Relaxed structures: NbMnRuIr

Biaxial strain was applied to NbMnRuIr in the (111) plane. Positive strain is tensile. The atoms and the rest of the lattice relaxed, so that the only stress is the imposed one.

NbMnRuIr (F-43m), spin-polarized, relaxed in HSE06:
{"group": "F-43m", "cell": {"a": 6.215}, "sites": [["Ir", "4d", 0.25, 0.25, 0.75], ["Mn", "4b", 0, 0, 0.5], ["Nb", "4a", 0, 0, 0], ["Ru", "4c", 0.25, 0.25, 0.25]]}

NbMnRuIr (F-43m), spin-polarized, relaxed in HSE12s:
{"group": "F-43m", "cell": {"a": 6.216}, "sites": [["Ir", "4c", 0.25, 0.25, 0.25], ["Mn", "4b", 0, 0, 0.5], ["Nb", "4a", 0, 0, 0], ["Ru", "4d", 0.25, 0.25, 0.75]]}

NbMnRuIr (F-43m), -0.5% biaxial strain in the (111) plane, spin-polarized, relaxed in r2SCAN:
{"group": "R3m", "cell": {"a": 4.377, "c": 10.815}, "sites": [["Ir", "3a", 0, 0, 0.25], ["Mn", "3a", 0, 0, 0.4999], ["Nb", "3a", 0, 0, 0.0002], ["Ru", "3a", 0, 0, 0.7499]]}

NbMnRuIr (F-43m), -0.5% biaxial strain in the (111) plane, spin-polarized, relaxed in PBEsol:
{"group": "R3m", "cell": {"a": 4.336, "c": 10.715}, "sites": [["Ir", "3a", 0, 0, 0.2499], ["Mn", "3a", 0, 0, 0.4999], ["Nb", "3a", 0, 0, 0.0002], ["Ru", "3a", 0, 0, 0.7501]]}

NbMnRuIr (F-43m), -0.5% biaxial strain in the (111) plane, spin-polarized, relaxed in HSE06:
{"group": "R3m", "cell": {"a": 4.373, "c": 10.803}, "sites": [["Ir", "3a", 0, 0, 0.2501], ["Mn", "3a", 0, 0, 0.4999], ["Nb", "3a", 0, 0, 0.0002], ["Ru", "3a", 0, 0, 0.7499]]}

NbMnRuIr (F-43m), -0.5% biaxial strain in the (111) plane, spin-polarized, relaxed in HSE12s:
{"group": "R3m", "cell": {"a": 4.373, "c": 10.805}, "sites": [["Ir", "3a", 0, 0, 0.2501], ["Mn", "3a", 0, 0, 0.4999], ["Nb", "3a", 0, 0, 0.0001], ["Ru", "3a", 0, 0, 0.7498]]}

NbMnRuIr (F-43m), +0.5% biaxial strain in the (111) plane, spin-polarized, relaxed in r2SCAN:
{"group": "R3m", "cell": {"a": 4.421, "c": 10.737}, "sites": [["Ir", "3a", 0, 0, 0.25], ["Mn", "3a", 0, 0, 0.5001], ["Nb", "3a", 0, 0, 0.9998], ["Ru", "3a", 0, 0, 0.7501]]}

NbMnRuIr (F-43m), +0.5% biaxial strain in the (111) plane, spin-polarized, relaxed in PBEsol:
{"group": "R3m", "cell": {"a": 4.38, "c": 10.635}, "sites": [["Ir", "3a", 0, 0, 0.2501], ["Mn", "3a", 0, 0, 0.5001], ["Nb", "3a", 0, 0, 0.9998], ["Ru", "3a", 0, 0, 0.75]]}

NbMnRuIr (F-43m), +0.5% biaxial strain in the (111) plane, spin-polarized, relaxed in HSE06:
{"group": "R3m", "cell": {"a": 4.417, "c": 10.728}, "sites": [["Ir", "3a", 0, 0, 0.2499], ["Mn", "3a", 0, 0, 0.5001], ["Nb", "3a", 0, 0, 0.9998], ["Ru", "3a", 0, 0, 0.7502]]}

NbMnRuIr (F-43m), +0.5% biaxial strain in the (111) plane, spin-polarized, relaxed in HSE12s:
{"group": "R3m", "cell": {"a": 4.417, "c": 10.73}, "sites": [["Ir", "3a", 0, 0, 0.7501], ["Mn", "3a", 0, 0, 0.4999], ["Nb", "3a", 0, 0, 0.0001], ["Ru", "3a", 0, 0, 0.2498]]}

NbMnRuIr (F-43m), +1% biaxial strain in the (111) plane, spin-polarized, relaxed in r2SCAN:
{"group": "R3m", "cell": {"a": 4.443, "c": 10.7}, "sites": [["Ir", "3a", 0, 0, 0.25], ["Mn", "3a", 0, 0, 0.5001], ["Nb", "3a", 0, 0, 0.9997], ["Ru", "3a", 0, 0, 0.7501]]}

NbMnRuIr (F-43m), +1% biaxial strain in the (111) plane, spin-polarized, relaxed in PBEsol:
{"group": "R3m", "cell": {"a": 4.401, "c": 10.597}, "sites": [["Ir", "3a", 0, 0, 0.2502], ["Mn", "3a", 0, 0, 0.5002], ["Nb", "3a", 0, 0, 0.9997], ["Ru", "3a", 0, 0, 0.7499]]}

NbMnRuIr (F-43m), +1% biaxial strain in the (111) plane, spin-polarized, relaxed in HSE06:
{"group": "R3m", "cell": {"a": 4.439, "c": 10.692}, "sites": [["Ir", "3a", 0, 0, 0.2499], ["Mn", "3a", 0, 0, 0.5001], ["Nb", "3a", 0, 0, 0.9997], ["Ru", "3a", 0, 0, 0.7503]]}

NbMnRuIr (F-43m), +1% biaxial strain in the (111) plane, spin-polarized, relaxed in HSE12s:
{"group": "R3m", "cell": {"a": 4.439, "c": 10.694}, "sites": [["Ir", "3a", 0, 0, 0.2498], ["Mn", "3a", 0, 0, 0.5001], ["Nb", "3a", 0, 0, 0.9997], ["Ru", "3a", 0, 0, 0.7503]]}

NbMnRuIr (F-43m), +1% biaxial strain in the (111) plane, other dimensions held, spin-polarized, relaxed in r2SCAN:
{"group": "R3m", "cell": {"a": 4.443, "c": 10.775}, "sites": [["Ir", "3a", 0, 0, 0.25], ["Mn", "3a", 0, 0, 0.5001], ["Nb", "3a", 0, 0, 0.9998], ["Ru", "3a", 0, 0, 0.7501]]}

NbMnRuIr (F-43m), +1% biaxial strain in the (111) plane, other dimensions held, spin-polarized, relaxed in PBEsol:
{"group": "R3m", "cell": {"a": 4.401, "c": 10.674}, "sites": [["Ir", "3a", 0, 0, 0.2501], ["Mn", "3a", 0, 0, 0.5001], ["Nb", "3a", 0, 0, 0.9998], ["Ru", "3a", 0, 0, 0.75]]}

NbMnRuIr (F-43m), +1% biaxial strain in the (111) plane, other dimensions held, spin-polarized, relaxed in HSE06:
{"group": "R3m", "cell": {"a": 4.439, "c": 10.765}, "sites": [["Ir", "3a", 0, 0, 0.2499], ["Mn", "3a", 0, 0, 0.5001], ["Nb", "3a", 0, 0, 0.9998], ["Ru", "3a", 0, 0, 0.7502]]}

NbMnRuIr (F-43m), +1% biaxial strain in the (111) plane, other dimensions held, spin-polarized, relaxed in HSE12s:
{"group": "R3m", "cell": {"a": 4.439, "c": 10.767}, "sites": [["Ir", "3a", 0, 0, 0.2499], ["Mn", "3a", 0, 0, 0.5001], ["Nb", "3a", 0, 0, 0.9998], ["Ru", "3a", 0, 0, 0.7502]]}
